Relaxed structures: Ru2PtCuAl2

Films of Ru2PtCuAl2 were cut with (010) or (100) faces. Each has the bulk's composition, and bare surfaces. Indices refer to the conventional cell of the ordered crystal (Cmmm). The in-plane lattice was held at the bulk's, and all atoms relaxed.

Ru2PtCuAl2 (Cmmm), relaxed in PBEsol (our DFT code):
{"group": "Cmmm", "cell": {"a": 4.167, "b": 12.593, "c": 3.009}, "sites": [["Al", "4i", 0, 0.3304, 0], ["Cu", "2a", 0, 0, 0], ["Pt", "2c", 0, 0.5, 0.5], ["Ru", "4j", 0, 0.1644, 0.5]]}

Ru2PtCuAl2 (Cmmm), relaxed in r2SCAN+D3(BJ)-ATM+SOC (our DFT code):
{"group": "Cmmm", "cell": {"a": 4.174, "b": 12.618, "c": 2.999}, "sites": [["Al", "4i", 0, 0.3297, 0], ["Cu", "2a", 0, 0, 0], ["Pt", "2c", 0, 0.5, 0.5], ["Ru", "4j", 0, 0.1644, 0.5]]}

Ru2PtCuAl2 (Cmmm), relaxed in BLYP (SIESTA):
{"group": "Cmmm", "cell": {"a": 4.281, "b": 12.936, "c": 3.108}, "sites": [["Al", "4i", 0, 0.3312, 0], ["Cu", "2a", 0, 0, 0], ["Pt", "2c", 0, 0.5, 0.5], ["Ru", "4j", 0, 0.166, 0.5]]}

The (010) surface of Ru2PtCuAl2 (Cmmm), 12.6 Å film, relaxed in r2SCAN (our DFT code):
12
Lattice="3.006 0 0 0 4.1868 0 0 0 23.5687" pbc="T T F"
Al 0 0 6.474
Ru 1.503 2.093 6.562
Cu 0 2.093 8.611
Pt 1.503 0 8.656
Ru 1.503 2.093 10.711
Al 0 0 10.777
Al 0 2.093 12.792
Ru 1.503 0 12.858
Pt 1.503 2.093 14.913
Cu 0 0 14.958
Ru 1.503 0 17.007
Al 0 2.093 17.094

The (010) surface of Ru2PtCuAl2 (Cmmm), 12.6 Å film, relaxed in PBEsol (our DFT code):
12
Lattice="3.0086 0 0 0 4.1667 0 0 0 23.5687" pbc="T T F"
Al 0 0 6.471
Ru 1.504 2.083 6.603
Cu 0 2.083 8.638
Pt 1.504 0 8.659
Ru 1.504 2.083 10.723
Al 0 0 10.761
Ru 1.504 0 12.846
Al 0 2.083 12.808
Cu 0 0 14.931
Pt 1.504 2.083 14.909
Ru 1.504 0 16.965
Al 0 2.083 17.098

The (010) surface of Ru2PtCuAl2 (Cmmm), 12.6 Å film, relaxed in r2SCAN+D3(BJ)-ATM+SOC (our DFT code):
12
Lattice="2.9983 0 0 0 4.1743 0 0 0 23.5687" pbc="T T F"
Al 0 0 6.48
Ru 1.499 2.087 6.571
Cu 0 2.087 8.617
Pt 1.499 0 8.661
Ru 1.499 2.087 10.711
Al 0 0 10.78
Al 0 2.087 12.789
Ru 1.499 0 12.858
Pt 1.499 2.087 14.908
Cu 0 0 14.952
Ru 1.499 0 16.998
Al 0 2.087 17.089

The (010) surface of Ru2PtCuAl2 (Cmmm), 12.6 Å film, relaxed in BLYP (SIESTA):
12
Lattice="3.1076 0 0 0 4.2815 0 0 0 23.5687" pbc="T T F"
Al 0 0 6.311
Ru 1.554 2.141 6.445
Pt 1.554 0 8.582
Cu 0 2.141 8.554
Al 0 0 10.719
Ru 1.554 2.141 10.719
Ru 1.554 0 12.849
Al 0 2.141 12.85
Cu 0 0 15.015
Pt 1.554 2.141 14.987
Ru 1.554 0 17.124
Al 0 2.141 17.258

The (100) surface of Ru2PtCuAl2 (Cmmm), 8.3 Å film, relaxed in r2SCAN (our DFT code):
24
Lattice="3.006 0 0 0 12.6469 0 0 0 19.2503" pbc="T T F"
Cu 0 6.323 6.427
Pt 1.503 0 6.51
Al 0 2.129 6.509
Ru 1.503 4.199 6.545
Ru 1.503 8.448 6.545
Al 0 10.518 6.509
Cu 0 0 8.588
Ru 1.503 2.086 8.601
Al 0 4.179 8.573
Pt 1.503 6.323 8.569
Al 0 8.468 8.573
Ru 1.503 10.56 8.601
Ru 1.503 4.237 10.65
Ru 1.503 8.41 10.65
Pt 1.503 0 10.682
Al 0 2.144 10.677
Cu 0 6.323 10.663
Al 0 10.503 10.677
Ru 1.503 2.124 12.706
Al 0 4.195 12.741
Pt 1.503 6.323 12.74
Al 0 8.452 12.741
Ru 1.503 10.523 12.706
Cu 0 0 12.823

The (100) surface of Ru2PtCuAl2 (Cmmm), 8.3 Å film, relaxed in PBEsol (our DFT code):
24
Lattice="3.0086 0 0 0 12.5928 0 0 0 19.2503" pbc="T T F"
Pt 1.504 0 6.531
Al 0 2.112 6.469
Cu 0 6.296 6.453
Al 0 10.48 6.469
Ru 1.504 4.183 6.585
Ru 1.504 8.409 6.585
Cu 0 0 8.59
Ru 1.504 2.088 8.572
Al 0 4.177 8.611
Pt 1.504 6.296 8.582
Al 0 8.416 8.611
Ru 1.504 10.505 8.572
Al 0 2.119 10.639
Al 0 10.474 10.639
Pt 1.504 0 10.668
Ru 1.504 4.209 10.678
Cu 0 6.296 10.66
Ru 1.504 8.384 10.678
Ru 1.504 2.113 12.665
Pt 1.504 6.296 12.719
Ru 1.504 10.48 12.665
Cu 0 0 12.797
Al 0 4.184 12.781
Al 0 8.409 12.781

The (100) surface of Ru2PtCuAl2 (Cmmm), 8.3 Å film, relaxed in r2SCAN+D3(BJ)-ATM+SOC (our DFT code):
24
Lattice="2.9983 0 0 0 12.6198 0 0 0 19.2503" pbc="T T F"
Cu 0 6.31 6.439
Pt 1.499 0 6.518
Al 0 2.12 6.505
Al 0 10.499 6.505
Ru 1.499 4.191 6.551
Ru 1.499 8.429 6.551
Cu 0 0 8.591
Ru 1.499 2.084 8.598
Al 0 4.171 8.581
Pt 1.499 6.31 8.573
Al 0 8.449 8.581
Ru 1.499 10.536 8.598
Pt 1.499 0 10.677
Al 0 2.139 10.67
Ru 1.499 4.226 10.652
Cu 0 6.31 10.66
Ru 1.499 8.394 10.652
Al 0 10.481 10.67
Ru 1.499 2.119 12.699
Al 0 4.189 12.745
Pt 1.499 6.31 12.733
Al 0 8.43 12.745
Ru 1.499 10.501 12.699
Cu 0 0 12.812

The (100) surface of Ru2PtCuAl2 (Cmmm), 8.3 Å film, relaxed in BLYP (SIESTA):
24
Lattice="3.1076 0 0 0 12.9386 0 0 0 19.2503" pbc="T T F"
Cu 0 6.469 6.348
Pt 1.554 0 6.41
Al 0 2.153 6.381
Al 0 10.785 6.381
Ru 1.554 4.247 6.509
Ru 1.554 8.691 6.509
Cu 0 0 8.551
Ru 1.554 2.164 8.561
Al 0 4.309 8.569
Pt 1.554 6.469 8.553
Al 0 8.63 8.569
Ru 1.554 10.774 8.561
Pt 1.554 0 10.697
Al 0 2.161 10.681
Ru 1.554 4.305 10.689
Cu 0 6.469 10.699
Ru 1.554 8.633 10.689
Al 0 10.778 10.681
Ru 1.554 2.222 12.742
Ru 1.554 10.716 12.742
Pt 1.554 6.469 12.841
Cu 0 0 12.902
Al 0 4.316 12.87
Al 0 8.623 12.87
